Computed properties of NaScF4 (R-3m)

The starting structure is that of CaF2 (Fm-3m), with Ca replaced by equal parts of Na and Sc in one ordered arrangement.

Method
PBEsol: plane-wave DFT (Quantum ESPRESSO), gave the structure
B3LYP: hybrid DFT (VASP), at the PBEsol geometry
SevenNet-0: machine-learned potential, relaxed for itself
SCAN: meta-GGA DFT (VASP), relaxed for itself

Computing times, on virtual CPUs of a shared server
Method | k-points | One run
PBEsol (Quantum ESPRESSO) | 8×8×8 | 1.8 min on 1 CPU
SCAN (VASP) | 8×8×8 | not given
B3LYP (VASP) | 5×5×5 | not given
SevenNet-0 | n/a | under 1 s on 1 CPU
One run is the wall time to compute the 6-atom cell from scratch, at fixed geometry with those k-points, plus any analysis of its bands, orbitals and charges, which differs between methods.

Properties
Property | PBEsol | B3LYP | SevenNet-0 | SCAN
Band gap (eV) | 6.32 | 8.89 | n/a | 6.92
Formation energy (eV/atom) | −3.546 | n/a | −3.508 | −3.846
Volume per atom (Å³) | 12.14 | n/a | 12.70 | 11.89
Bulk modulus (GPa) | 66 | n/a | 61 | n/a
Shear modulus (GPa) | 34 | n/a | 28 | n/a
Debye temperature from elasticity (K) | 462 | n/a | 426 | n/a
Highest TO phonon at Γ (cm⁻¹) | 479 | n/a | 455 | n/a

In PBEsol the gap is nearly direct; the valence edge is mainly F p; the conduction edge is mainly Sc d.

Stability
At 0 K, PBEsol finds no imaginary vibration at the zone centre, though SevenNet-0 finds it unstable, with imaginary vibration in a supercell of 48 atoms (down to 55i cm⁻¹).

Structure
The crystal is trigonal, R-3m (No. 166, hexagonal axes), with a = 3.715 Å, c = 18.279 Å. Its sites are F 6c (0, 0, 0.1412), 6c (0, 0, 0.3916); Na 3a (0, 0, 0); Sc 3b (0, 0, 1/2). Na has 8 F at 2.39 to 2.58 Å; Sc has 8 F at 1.98 to 2.20 Å.